Relaxed structures: Mg2CdZnO4

Films of Mg2CdZnO4 with (010) faces were cut to different thicknesses. Each has the bulk's composition, and bare surfaces. Indices refer to the conventional cell of the ordered crystal (Amm2). The in-plane lattice was held at the bulk's, and all atoms relaxed.

Mg2CdZnO4 (Amm2), relaxed in PBE:
{"group": "Amm2", "cell": {"a": 3.357, "b": 7.981, "c": 8.315}, "sites": [["Cd", "2a", 0, 0, 0.6812], ["Mg", "4e", 0.5, 0.1799, 0.0041], ["O", "2b", 0.5, 0, 0.1827], ["O", "2b", 0.5, 0, 0.8423], ["O", "4d", 0, 0.1901, 0.4844], ["Zn", "2a", 0, 0, 0.3169]]}

The (010) surface of Mg2CdZnO4 (Amm2), 4.0 Å film, relaxed in PBE:
8
Lattice="8.3153 0 0 0 3.3566 0 0 0 16.0348" pbc="T T F"
O 0.216 0 6.57
Mg 4.027 1.678 6.664
Zn 1.443 0 8.017
Cd 6.945 0 8.017
O 2.663 1.678 8.017
O 5.409 1.678 8.017
Mg 4.027 1.678 9.371
O 0.216 0 9.465

The (010) surface of Mg2CdZnO4 (Amm2), 4.0 Å film, relaxed in r2SCAN:
8
Lattice="8.2156 0 0 0 3.3228 0 0 0 16.0348" pbc="T T F"
O 0.22 0 6.598
Mg 3.974 1.661 6.673
Zn 1.433 0 8.017
Cd 6.86 0 8.017
O 2.628 1.661 8.017
O 5.339 1.661 8.017
O 0.22 0 9.437
Mg 3.974 1.661 9.362

The (010) surface of Mg2CdZnO4 (Amm2), 8.0 Å film, relaxed in PBE:
16
Lattice="8.3153 0 0 0 3.3566 0 0 0 20.0254" pbc="T T F"
O 0.443 0 6.5
Mg 3.763 1.678 6.793
Cd 6.928 0 7.566
O 5.417 1.678 7.747
Zn 1.485 0 8.104
O 2.612 1.678 8.293
O 0.071 0 9.515
Mg 4.228 1.678 9.53
O 4.228 0 10.511
Mg 0.071 1.678 10.495
O 6.769 1.678 11.732
Zn 5.642 0 11.922
O 1.259 1.678 12.279
Cd 2.77 0 12.459
Mg 7.921 1.678 13.232
O 4.601 0 13.526

The (010) surface of Mg2CdZnO4 (Amm2), 8.0 Å film, relaxed in r2SCAN:
16
Lattice="8.2156 0 0 0 3.3228 0 0 0 20.0254" pbc="T T F"
O 0.473 0 6.557
Mg 3.68 1.661 6.833
Cd 6.855 0 7.599
O 5.34 1.661 7.754
Zn 1.478 0 8.157
O 2.572 1.661 8.346
O 0.057 0 9.521
Mg 4.192 1.661 9.529
O 4.164 0 10.504
Mg 0.084 1.661 10.496
O 6.68 1.661 11.68
Zn 5.586 0 11.869
O 1.232 1.661 12.271
Cd 2.747 0 12.426
Mg 7.788 1.661 13.193
O 4.58 0 13.469

The (010) surface of Mg2CdZnO4 (Amm2), 12.0 Å film, relaxed in PBE:
24
Lattice="8.3153 0 0 0 3.3566 0 0 0 24.0159" pbc="T T F"
O 2.351 0 6.58
Mg 3.186 1.678 6.861
O 4.928 1.678 7.854
Zn 1.416 0 8.278
Cd 6.199 0 8.385
O 2.12 1.678 9.125
O 8.054 0 9.387
Mg 3.993 1.678 9.656
O 4.576 0 10.518
Mg 0.211 1.678 10.453
Cd 2.829 0 12.008
Zn 6.02 0 12.008
O 1.477 1.678 12.008
O 7.075 1.678 12.008
O 4.576 0 13.498
Mg 0.211 1.678 13.563
Mg 3.993 1.678 14.36
O 8.054 0 14.629
O 2.12 1.678 14.891
Cd 6.199 0 15.631
Zn 1.416 0 15.738
O 4.928 1.678 16.162
Mg 3.186 1.678 17.155
O 2.351 0 17.436

The (010) surface of Mg2CdZnO4 (Amm2), 12.0 Å film, relaxed in r2SCAN:
24
Lattice="8.2156 0 0 0 3.3228 0 0 0 24.0159" pbc="T T F"
O 2.303 0 6.662
Mg 3.138 1.661 6.924
O 4.86 1.661 7.905
Zn 1.386 0 8.337
Cd 6.114 0 8.456
O 2.088 1.661 9.172
O 7.957 0 9.437
Mg 3.943 1.661 9.682
O 4.541 0 10.528
Mg 0.223 1.661 10.479
Cd 2.816 0 12.008
Zn 5.966 0 12.008
O 1.484 1.661 12.008
O 6.997 1.661 12.008
O 4.541 0 13.487
Mg 0.223 1.661 13.537
Mg 3.943 1.661 14.334
O 7.957 0 14.579
O 2.088 1.661 14.844
Cd 6.114 0 15.56
Zn 1.386 0 15.679
O 4.86 1.661 16.111
Mg 3.138 1.661 17.092
O 2.303 0 17.354

The (010) surface of Mg2CdZnO4 (Amm2), 16.0 Å film, relaxed in PBE:
32
Lattice="8.3153 0 0 0 3.3566 0 0 0 28.0065" pbc="T T F"
O 2.302 0 6.533
Mg 3.126 1.678 6.864
O 4.832 1.678 7.908
Zn 1.317 0 8.191
Cd 6.094 0 8.443
O 2.018 1.678 9.055
O 7.995 0 9.359
Mg 3.858 1.678 9.698
Mg 0.236 1.678 10.364
O 4.484 0 10.552
O 1.505 1.678 11.94
Zn 5.924 0 12.012
O 7.006 1.678 11.985
Cd 2.832 0 12.185
Mg 0.162 1.678 13.363
O 4.517 0 13.588
O 0.36 0 14.419
Mg 4.319 1.678 14.643
Cd 6.99 0 15.821
Zn 1.766 0 15.994
O 2.848 1.678 16.021
O 5.662 1.678 16.066
O 0.326 0 17.454
Mg 4.394 1.678 17.642
Mg 8.016 1.678 18.309
O 3.837 0 18.647
O 6.176 1.678 18.951
Cd 1.936 0 19.564
Zn 5.475 0 19.816
O 0.674 1.678 20.099
Mg 7.283 1.678 21.143
O 6.46 0 21.474

The (010) surface of Mg2CdZnO4 (Amm2), 16.0 Å film, relaxed in r2SCAN:
32
Lattice="8.2156 0 0 0 3.3228 0 0 0 28.0065" pbc="T T F"
O 2.241 0 6.64
Mg 3.063 1.661 6.963
O 4.752 1.661 7.994
Zn 1.269 0 8.272
Cd 5.998 0 8.543
O 1.977 1.661 9.116
O 7.887 0 9.443
Mg 3.793 1.661 9.757
Mg 0.24 1.661 10.422
O 4.441 0 10.598
Zn 5.875 0 12.032
O 1.518 1.661 11.964
O 6.937 1.661 12.018
Cd 2.823 0 12.23
Mg 0.188 1.661 13.367
O 4.507 0 13.599
O 0.399 0 14.407
Mg 4.296 1.661 14.64
Cd 6.931 0 15.776
Zn 1.767 0 15.974
O 2.829 1.661 15.989
O 5.626 1.661 16.042
O 0.334 0 17.409
Mg 4.348 1.661 17.584
Mg 7.901 1.661 18.249
O 3.779 0 18.564
O 6.085 1.661 18.89
Cd 1.89 0 19.463
Zn 5.376 0 19.735
O 0.645 1.661 20.013
Mg 7.171 1.661 21.044
O 6.349 0 21.367
